Computed properties of Mn2Ir3Zn (P4/mmm)

Mn2Ir3Zn was modelled from W2Ir3Zn (P4/mmm) by replacing W by Mn.

Method
VASP relaxed the cell in PBEsol, with PBE PAW potentials (Mn_pv, Zn, Ir), a 500 eV cutoff, Gaussian smearing of 0.1 eV. A copy was also relaxed with the machine-learned potential MACE-MPA-0.

Computing times, on virtual CPUs of a shared AMD EPYC server
Method | k-points | One run
PBEsol (VASP) | 14×14×4 | not given
MACE-MPA-0 | n/a | under 1 s on 1 CPU
PBEsol+DMFT (w2dynamics) | 18×18×4 | 8.9 min on 8 CPUs
One run is the wall time to compute the 6-atom cell from scratch, at fixed geometry with those k-points, plus any analysis of its bands, orbitals and charges, which differs between methods. DMFT's k-points and times are for primitive cells, which can have fewer atoms, and one run covers its bands and all the iterations of its loop.

The formation energy's elemental references include antiferromagnetic fcc Mn. Optical values are for the mean permittivity over polarisations, from direct transitions, broadened by 0.1 eV or more, and lack excitons, local fields and phonons. They have a k-mesh of their own (24×24×8), which can leave them a few per cent off. Free electrons have Gaussian fillings of 0.2 eV here, and an assumed damping of 0.1 eV. In tests on known metals, the reflectance of orange or red light was typically 5 points off, but up to 30 in coloured ones such as copper and gold. In tests on known crystals, the index and extinction at 193 nm were typically 0.1 off, and at times 0.6. The density of states is a broadened average over interpolated bands, and can be 20% or more from the value at the Fermi level itself. Bulk Mn2Ir3Zn was computed with parallel spins. At its relaxed geometry under PBEsol, one antiparallel start ends about 145 meV per magnetic atom lower, so the moment, gap and stability given are not the ground state's.

Structure
The crystal is tetragonal (P4/mmm). Its primitive cell in extended XYZ format, in Å:
6
Lattice="2.6637 0 0 0 2.6637 0 0 0 10.8324" pbc="T T T"
Zn 0 0 5.416
Mn 0 0 1.805
Mn 0 0 9.028
Ir 1.332 1.332 0
Ir 1.332 1.332 3.468
Ir 1.332 1.332 7.365

Properties
Property | PBEsol | MACE-MPA-0
Formation energy (eV/atom) | −0.170 | −0.195
Spin moment per atom (μB) | 0.23 | n/a
Volume per atom (Å³) | 12.81 | 13.80
Reflectance at 589 nm (%) | 68.2 | n/a
Refractive index at 589 nm | 3.64 | n/a
Extinction coefficient at 193 nm | 2.08 | n/a
Bulk modulus (GPa) | n/a | 192
Density of states at E_F (states/eV per atom) | 0.88 | n/a

It has no band gap in PBEsol, and the states at the Fermi level are mainly Mn d and Ir d. Dynamical mean-field theory (PBEsol+DMFT in w2dynamics; U = 6 eV and J = 0.76 eV on Mn d) describes the paramagnet at 600 K. Such results depend on U and J. The paramagnet is a metal whose quasiparticles are damped, so its mass enhancement is rough. It has a mass enhancement of 2.2 and unscreened d moments of up to 1.2 μB.

Stability
At 0 K, MACE-MPA-0 finds no imaginary vibration in a supercell of 24 atoms.